Relaxed structures: In4S3Se3

In In4S3Se3, one In atom in 16 (site 3 of 8) was replaced by Si, Ge or Sn. All runs used one cell of 40 atoms, in which the atoms and the lattice relaxed.

In4S3Se3 (Pm), relaxed in rVV10:
{"group": "Pm", "cell": {"a": 9.871, "b": 3.967, "c": 13.653, "beta": 95.49}, "sites": [["In", "1a", 0.2115, 0, 0.4343], ["In", "1a", 0.3072, 0, 0.8697], ["In", "1a", 0.6429, 0, 0.5983], ["In", "1a", 0.8603, 0, 0.1456], ["In", "1b", 0.0054, 0.5, 0.5873], ["In", "1b", 0.5287, 0.5, 0.037], ["In", "1b", 0.5606, 0.5, 0.3764], ["In", "1b", 0.9485, 0.5, 0.9392], ["S", "1a", 0.0559, 0, 0.8473], ["S", "1a", 0.1684, 0, 0.6216], ["S", "1a", 0.3684, 0, 0.058], ["S", "1a", 0.7346, 0, 0.43], ["S", "1b", 0.0343, 0.5, 0.1247], ["S", "1b", 0.693, 0.5, 0.1956], ["Se", "1a", 0.3821, 0, 0.2998], ["Se", "1a", 0.7482, 0, 0.9552], ["Se", "1b", 0.0293, 0.5, 0.3926], ["Se", "1b", 0.4522, 0.5, 0.5612], ["Se", "1b", 0.4674, 0.5, 0.8289], ["Se", "1b", 0.801, 0.5, 0.6971]]}

In4S3Se3 (Pm), relaxed in HSE06+D3(BJ):
{"group": "Pm", "cell": {"a": 9.46, "b": 3.836, "c": 13.279, "beta": 97.31}, "sites": [["In", "1a", 0.2219, 0, 0.4411], ["In", "1a", 0.3062, 0, 0.8594], ["In", "1a", 0.6355, 0, 0.5999], ["In", "1a", 0.8708, 0, 0.1552], ["In", "1b", 0.5366, 0.5, 0.0325], ["In", "1b", 0.5592, 0.5, 0.3706], ["In", "1b", 0.9556, 0.5, 0.9469], ["In", "1b", 0.9904, 0.5, 0.5802], ["S", "1a", 0.0492, 0, 0.85], ["S", "1a", 0.1578, 0, 0.6249], ["S", "1a", 0.3724, 0, 0.0507], ["S", "1a", 0.7363, 0, 0.4367], ["S", "1b", 0.0466, 0.5, 0.1317], ["S", "1b", 0.7, 0.5, 0.1997], ["Se", "1a", 0.3768, 0, 0.2955], ["Se", "1a", 0.749, 0, 0.9615], ["Se", "1b", 0.0329, 0.5, 0.3901], ["Se", "1b", 0.4396, 0.5, 0.5529], ["Se", "1b", 0.4691, 0.5, 0.822], ["Se", "1b", 0.7941, 0.5, 0.6986]]}

Si substituting for In (site 3 of 8) in In4S3Se3 (Pm), 1 in 16, relaxed in rVV10:
40
Lattice="0 -7.874 0 9.9346 0 0.1886 0.0644 3.937 13.6003" pbc="T T T"
In 4.624 -1.968 0.472
In 4.749 -5.905 0.623
S 6.338 -3.887 0.964
S 6.338 -0.05 0.964
S 9.783 -5.905 1.903
S 9.743 -1.968 1.871
In 1.555 -3.939 2.098
In 1.555 0.002 2.098
S 3.192 -1.968 2.804
S 3.28 -5.905 2.906
Se 5.865 -4.149 4.299
Se 5.865 0.212 4.299
In 4.36 -1.968 5.184
Si 4.201 -5.905 5.317
Se 9.706 -5.905 5.527
Se 9.634 -1.968 5.483
S 2.689 -4.174 5.765
S 2.689 0.237 5.765
In 7.902 -3.985 5.893
In 7.902 0.048 5.893
Se 5.323 1.968 7.503
Se 5.332 -1.968 7.769
In 3.501 -3.947 8.193
In 9.75 -1.968 8.204
In 3.501 0.01 8.193
In 9.842 1.968 8.242
S 8.194 -3.957 8.497
S 8.194 0.02 8.497
Se 1.986 -1.968 9.451
Se 2.071 1.968 9.554
Se 5.486 1.968 11.138
Se 5.39 -1.968 11.358
S 9.41 -3.944 11.694
S 9.41 0.007 11.694
In 6.95 -3.951 12.064
In 6.95 0.014 12.064
In 0.627 -1.968 12.78
In 0.608 1.968 12.808
Se 2.678 -3.94 13.163
Se 2.678 0.003 13.163

Si substituting for In (site 3 of 8) in In4S3Se3 (Pm), 1 in 16, relaxed in r2SCAN+D3(BJ):
40
Lattice="0 -7.696 0 9.7699 0 0.2639 0.1662 3.848 13.6108" pbc="T T T"
In 4.573 -1.924 0.424
In 4.61 -5.772 0.519
S 6.2 -3.824 0.933
S 6.2 -0.024 0.933
S 9.689 -5.772 2.042
S 9.654 -1.924 2.021
In 1.601 -3.85 2.148
In 1.601 0.002 2.148
S 3.228 -1.924 2.766
S 3.29 -5.772 2.921
Se 5.858 -4.044 4.335
Se 5.858 0.196 4.335
In 4.315 -1.924 5.118
Si 4.208 -5.772 5.196
Se 9.409 -5.772 5.726
S 2.697 -4.069 5.711
Se 9.311 -1.924 5.682
S 2.697 0.221 5.711
In 7.617 -3.903 6.197
In 7.617 0.055 6.197
Se 5.289 1.924 7.414
Se 5.305 -1.924 7.65
In 3.482 -3.854 8.086
In 3.482 0.006 8.086
In 9.621 -1.924 8.302
In 9.729 1.924 8.339
S 8.129 -3.875 8.731
S 8.129 0.027 8.731
Se 2.049 -1.924 9.345
Se 2.14 1.924 9.451
Se 5.513 1.924 11.229
Se 5.48 -1.924 11.307
S 9.405 -3.85 11.888
S 9.405 0.002 11.888
In 6.964 -3.848 12.103
In 6.964 0 12.103
In 0.712 -1.924 12.912
In 0.717 1.924 12.925
Se 2.757 -3.832 13.235
Se 2.757 -0.016 13.235

Si substituting for In (site 3 of 8) in In4S3Se3 (Pm), 1 in 16, relaxed in HSE06+D3(BJ):
40
Lattice="0 -7.5957 0 9.4857 0 0.3483 0.2856 3.7978 13.3149" pbc="T T T"
In 4.405 -1.899 0.523
In 4.432 -5.697 0.615
S 6.042 -3.774 0.961
S 6.042 -0.023 0.961
S 9.25 -5.697 2.081
S 9.217 -1.899 2.056
In 1.426 -3.797 2.154
In 1.426 0 2.154
S 3.031 -1.899 2.824
S 3.097 -5.697 2.994
Se 5.702 -3.998 4.247
Se 5.702 0.2 4.247
In 4.214 -1.899 5.097
Si 4.109 -5.697 5.18
Se 9.274 -5.697 5.53
Se 9.228 -1.899 5.542
S 2.648 -4.007 5.786
S 2.648 0.209 5.786
In 7.511 -3.837 6.041
In 7.511 0.04 6.041
Se 5.308 1.899 7.315
Se 5.359 -1.899 7.536
In 0.201 1.899 7.765
In 3.576 -3.801 8.091
In 3.576 0.003 8.091
In 9.542 -1.899 8.153
S 8.06 -3.841 8.538
S 8.06 0.043 8.538
Se 2.133 -1.899 9.293
Se 2.202 1.899 9.383
Se 5.352 -1.899 11.033
Se 5.395 1.899 10.951
S 9.242 -3.788 11.617
S 9.242 -0.01 11.617
In 6.828 -3.793 11.826
In 6.828 -0.005 11.826
In 0.749 -1.899 12.615
In 0.784 1.899 12.606
Se 2.779 -3.779 13
Se 2.779 -0.019 13

Ge substituting for In (site 3 of 8) in In4S3Se3 (Pm), 1 in 16, relaxed in rVV10:
40
Lattice="0 -7.9278 0 9.9693 0 0.1723 0.0448 3.9639 13.5641" pbc="T T T"
In 4.705 -1.982 0.664
In 4.891 -5.946 0.841
S 6.42 -3.898 1.106
S 6.42 -0.066 1.106
S 9.761 -5.946 1.601
S 9.746 -1.982 1.65
In 1.503 -3.969 1.861
In 1.503 0.006 1.861
S 3.151 -5.946 2.713
S 3.129 -1.982 2.733
Se 5.831 -4.016 4.363
Se 5.831 0.052 4.363
Se 9.79 -5.946 5.247
Se 9.78 -1.982 5.26
In 4.265 -1.982 5.423
Ge 4.299 -5.946 5.523
In 8.049 -3.971 5.662
In 8.049 0.007 5.662
S 2.587 -3.983 5.98
S 2.587 0.019 5.98
Se 5.38 1.982 7.88
Se 5.366 -1.982 8.019
In 9.922 -1.982 7.988
In 9.945 1.982 7.976
S 8.329 -3.972 8.246
S 8.329 0.008 8.246
In 3.535 -3.956 8.357
In 3.535 -0.008 8.357
Se 1.962 1.982 9.528
Se 1.915 -1.982 9.555
Se 5.374 1.982 11.419
S 9.328 -3.969 11.525
S 9.328 0.005 11.525
Se 5.297 -1.982 11.608
In 6.948 -3.967 12.159
In 6.948 0.003 12.159
In 0.659 -1.982 12.504
In 0.618 1.982 12.562
Se 2.603 -4.005 12.93
Se 2.603 0.042 12.93

Ge substituting for In (site 3 of 8) in In4S3Se3 (Pm), 1 in 16, relaxed in HSE06+D3(BJ) (doubtful: this method may have relaxed the cell to another structure than the given one):
40
Lattice="0 -7.6567 0 9.4167 0 0.4469 0.4221 3.8283 13.2095" pbc="T T T"
In 4.352 -1.914 0.736
In 4.4 -5.743 0.801
S 5.97 -3.802 1.148
S 5.97 -0.026 1.148
S 9.068 -5.743 1.857
S 9.074 -1.914 1.871
In 1.271 -3.841 2.008
In 1.271 0.013 2.008
S 2.86 -1.914 2.845
S 2.884 -5.743 2.853
Se 5.611 -3.939 4.357
Se 5.611 0.11 4.357
Se 9.11 -1.914 5.173
Se 9.245 -5.743 5.329
In 4.096 -1.914 5.27
Ge 4.194 -5.743 5.402
In 7.576 -3.837 6.007
In 7.576 0.008 6.007
S 2.464 -3.77 6.147
S 2.464 -0.059 6.147
In 0.656 -1.914 7.27
In 0.44 1.914 7.483
Se 5.448 1.914 7.597
Se 5.486 -1.914 7.651
In 3.735 -3.795 8.327
In 3.735 -0.034 8.327
S 8.384 -3.762 8.371
S 8.384 -0.067 8.371
Se 2.255 1.914 9.397
Se 2.244 -1.914 9.473
Se 5.434 1.914 11.145
Se 5.407 -1.914 11.233
S 9.282 -3.833 11.49
S 9.282 0.005 11.49
In 6.924 -3.831 11.921
In 6.924 0.003 11.921
In 0.971 -1.914 12.26
In 0.948 1.914 12.291
Se 2.885 -3.847 12.82
Se 2.885 0.019 12.82

Sn substituting for In (site 3 of 8) in In4S3Se3 (Pm), 1 in 16, relaxed in rVV10:
40
Lattice="0 -7.9222 0 9.8252 0 0.4573 0.4246 3.9611 13.7458" pbc="T T T"
In 4.485 -1.981 0.601
In 4.629 -5.942 0.662
S 6.178 -3.917 1.042
S 6.178 -0.044 1.042
In 1.45 -3.945 2.143
In 1.45 -0.016 2.143
S 9.583 -5.942 2.233
S 9.525 -1.981 2.194
S 3.18 -5.942 2.871
S 3.1 -1.981 2.917
Se 6.193 -3.955 4.374
Se 6.193 -0.006 4.374
Sn 4.464 -5.942 5.326
In 4.445 -1.981 5.329
Se 9.714 -5.942 5.873
Se 9.705 -1.981 5.866
S 2.78 -3.985 6.029
S 2.78 0.024 6.029
In 7.939 -3.97 6.335
In 7.939 0.009 6.335
Se 5.643 1.981 7.825
Se 5.624 -1.981 7.906
In 3.773 -3.947 8.39
In 3.773 -0.014 8.39
In 10.012 -1.981 8.551
In 10.037 1.981 8.557
S 8.444 -3.965 8.921
S 8.444 0.004 8.921
Se 2.283 -1.981 9.673
Se 2.33 1.981 9.672
Se 5.654 1.981 11.421
Se 5.605 -1.981 11.584
S 9.631 -3.972 12.103
S 9.631 0.011 12.103
In 7.156 -3.985 12.274
In 7.156 0.024 12.274
In 0.883 -1.981 12.986
In 0.839 1.981 13.003
Se 2.909 -3.992 13.353
Se 2.909 0.031 13.353

Sn substituting for In (site 3 of 8) in In4S3Se3 (Pm), 1 in 16, relaxed in r2SCAN+D3(BJ):
40
Lattice="0 -7.7373 0 9.7018 0 0.4419 0.3982 3.8687 13.7352" pbc="T T T"
In 4.496 -5.803 0.537
In 4.466 -1.934 0.538
S 6.072 -3.859 1.006
S 6.072 -0.01 1.006
S 9.537 -5.803 2.224
In 1.506 -3.857 2.156
S 9.498 -1.934 2.196
In 1.506 -0.012 2.156
S 3.181 -5.803 2.878
S 3.134 -1.934 2.871
Se 6.096 -3.887 4.409
Se 6.096 0.018 4.409
In 4.372 -1.934 5.248
Sn 4.375 -5.803 5.254
Se 9.439 -5.803 5.925
Se 9.426 -1.934 5.917
S 2.732 -3.904 5.955
S 2.732 0.035 5.955
In 7.694 -3.879 6.451
In 7.694 0.01 6.451
Se 5.522 1.934 7.726
Se 5.51 -1.934 7.787
In 3.673 -3.854 8.28
In 3.673 -0.015 8.28
In 9.83 -1.934 8.52
In 9.866 1.934 8.52
S 8.319 -3.878 8.974
S 8.319 0.009 8.974
Se 2.246 -1.934 9.546
Se 2.291 1.934 9.551
Se 5.63 -1.934 11.488
Se 5.634 1.934 11.452
S 9.532 -3.871 12.168
S 9.532 0.002 12.168
In 7.09 -3.876 12.299
In 7.09 0.008 12.299
In 0.867 -1.934 13.046
In 0.858 1.934 13.044
Se 2.899 -3.872 13.382
Se 2.899 0.003 13.382

Sn substituting for In (site 3 of 8) in In4S3Se3 (Pm), 1 in 16, relaxed in HSE06+D3(BJ) (doubtful: this method may have relaxed the cell to another structure than the given one):
40
Lattice="0 -7.6687 0 9.3998 0 0.5711 0.5875 3.8343 13.2723" pbc="T T T"
In 4.337 -5.752 0.725
In 4.336 -1.917 0.758
S 5.922 -3.834 1.131
S 5.922 0 1.131
S 9.047 -5.752 2.118
In 1.258 -3.824 2.094
S 9.031 -1.917 2.081
In 1.258 -0.011 2.094
S 2.907 -5.752 2.878
S 2.881 -1.917 2.9
Se 5.836 -3.842 4.353
Se 5.836 0.008 4.353
Sn 4.217 -5.752 5.297
In 4.229 -1.917 5.291
Se 9.2 -1.917 5.404
Se 9.295 -5.752 5.565
S 2.567 -3.753 6.198
In 7.62 -3.829 6.222
S 2.567 -0.082 6.198
In 7.62 -0.005 6.222
In 0.741 -1.917 7.371
In 0.509 1.917 7.584
Se 5.587 -1.917 7.682
Se 5.57 1.917 7.704
In 3.831 -3.808 8.384
In 3.831 -0.027 8.384
S 8.458 -3.763 8.598
S 8.458 -0.072 8.598
Se 2.376 -1.917 9.542
Se 2.356 1.917 9.461
Se 5.551 -1.917 11.222
Se 5.538 1.917 11.225
S 9.429 -3.828 11.715
S 9.429 -0.007 11.715
In 7.04 -3.835 11.96
In 7.04 0.001 11.96
In 1.065 -1.917 12.436
In 1.051 1.917 12.421
Se 3 -3.843 12.947
Se 3 0.009 12.947
